Cu4Pd3Sn3 (P3m1)

Cu4Pd3Sn3 was built from Au4In3Sn3 (P3m1) by replacing Au by Cu, then replacing In by Pd.

How was it computed?
We optimised the atoms and lattice with plane-wave r2SCAN in VASP, keeping the symmetry. For comparison we relaxed it with PBEsol (VASP) and the machine-learned potential MACE-MPA-0.

Computing times, on virtual CPUs of a shared Intel Xeon server
Method | k-points | One run
r2SCAN (VASP) | 9×9×3 | 2.9 min on 8 CPUs
PBEsol (VASP) | 9×9×3 | 4.6 min on 1 CPU
LAK (VASP) | 9×9×3 | 14 min on 2 CPUs
MACE-MPA-0 | n/a | under 1 s on 1 CPU
One run is the wall time to compute the 10-atom cell from scratch, at fixed geometry with those k-points, plus any analysis of its bands, orbitals and charges, which differs between methods.

A machine-learned potential finds that this structure, once disturbed, distorts and gains at least 79 meV per atom. In a related crystal, the density of states at E_F still moved on a denser k-mesh. Optical values are for the mean permittivity over polarisations, from direct transitions, broadened by 0.1 eV or more, and lack excitons, local fields and phonons. They have a k-mesh of their own (12×12×4), which can leave them a few per cent off. Free electrons have Gaussian fillings of 0.2 eV here, and an assumed damping of 0.1 eV. In tests on known metals, the reflectance of orange or red light was typically 5 points off, but up to 30 in coloured ones such as copper and gold. In tests on known crystals, the index and extinction at 193 nm were typically 0.1 off, and at times 0.6. The density of states is a broadened average over interpolated bands, and can be 20% or more from the value at the Fermi level itself.

What does the calculation predict?
Property | Method and value
Formation energy (eV/atom) | r2SCAN gives 0.007, PBEsol gives −0.010, MACE-MPA-0 gives −0.019
Volume per atom (Å³) | r2SCAN gives 17.62, PBEsol gives 17.24, MACE-MPA-0 gives 18.20
Reflectance at 589 nm (%) | r2SCAN gives 73.1, PBEsol gives 72.0
Refractive index at 589 nm | r2SCAN gives 1.57, PBEsol gives 1.59
Extinction coefficient at 193 nm | r2SCAN gives 1.68, PBEsol gives 1.69
Density of states at E_F (states/eV per atom) | r2SCAN gives 0.45, PBEsol gives 0.46

It has no band gap in r2SCAN.

What is known of its stability?
At 0 K, MACE-MPA-0 finds almost no stiffness against one strain.

Where are the atoms?
The crystal is trigonal (P3m1). Its primitive cell in POSCAR format:
Cu4Pd3Sn3
1.0
4.1206 0 0
-2.0603 3.5686 0
0 0 11.9796
Pd Sn Cu
3 3 4
Direct
0 0 0.4238
0 0 0.7852
0.3333 0.6667 0.9247
0.3333 0.6667 0.3041
0.6667 0.3333 0.077
0.6667 0.3333 0.6212
0 0 0.9963
0 0 0.201
0.3333 0.6667 0.5193
0.3333 0.6667 0.717